Relaxed structures: La3NdTe4Cl4

The La and Nd atoms of La3NdTe4Cl4 were arranged in different patterns on the sites that they share. All patterns used one cell of 24 atoms with 8 of these sites, and the atoms and the lattice relaxed.

La3NdTe4Cl4 (Fmm2), spin-polarized, relaxed in PBEsol (VASP):
{"group": "Fmm2", "cell": {"a": 8.917, "b": 8.93, "c": 16.333}, "sites": [["Cl", "8c", 0, 0.2488, 0.2497], ["Cl", "8d", 0.2487, 0, 0.2497], ["La", "4a", 0, 0, 0.6313], ["La", "8b", 0.25, 0.25, 0.3691], ["Nd", "4a", 0, 0, 0.1288], ["Te", "4a", 0, 0, 0.4318], ["Te", "4a", 0, 0, 0.9328], ["Te", "8b", 0.25, 0.25, 0.0693]]}

La3NdTe4Cl4 (P-1), spin-polarized, relaxed in PBEsol (VASP):
{"group": "P-1", "cell": {"a": 8.917, "b": 8.929, "c": 9.3, "alpha": 90.01, "beta": 118.63, "gamma": 90.0}, "sites": [["Cl", "2i", 0.1247, 0.3749, 0.9996], ["Cl", "2i", 0.1257, 0.8751, 0.9988], ["Cl", "2i", 0.3744, 0.6263, 0.9987], ["Cl", "2i", 0.3759, 0.1237, 0.9994], ["La", "2i", 0.2443, 0.1245, 0.2377], ["La", "2i", 0.245, 0.6256, 0.2391], ["La", "2i", 0.2563, 0.3744, 0.7618], ["Nd", "2i", 0.2548, 0.8755, 0.7585], ["Te", "2i", 0.0548, 0.3738, 0.362], ["Te", "2i", 0.056, 0.8764, 0.3646], ["Te", "2i", 0.4426, 0.1236, 0.6373], ["Te", "2i", 0.4426, 0.6263, 0.6375]]}

La3NdTe4Cl4 (Pmm2), spin-polarized, relaxed in PBEsol (VASP):
{"group": "Pmm2", "cell": {"a": 4.458, "b": 8.931, "c": 8.161}, "sites": [["Cl", "1c", 0.5, 0, 0.0015], ["Cl", "1d", 0.5, 0.5, 0], ["Cl", "2g", 0, 0.2485, 0.001], ["La", "1b", 0, 0.5, 0.2391], ["La", "2h", 0.5, 0.249, 0.7618], ["Nd", "1a", 0, 0, 0.2412], ["Te", "1a", 0, 0, 0.6343], ["Te", "1b", 0, 0.5, 0.637], ["Te", "2h", 0.5, 0.2474, 0.3616]]}
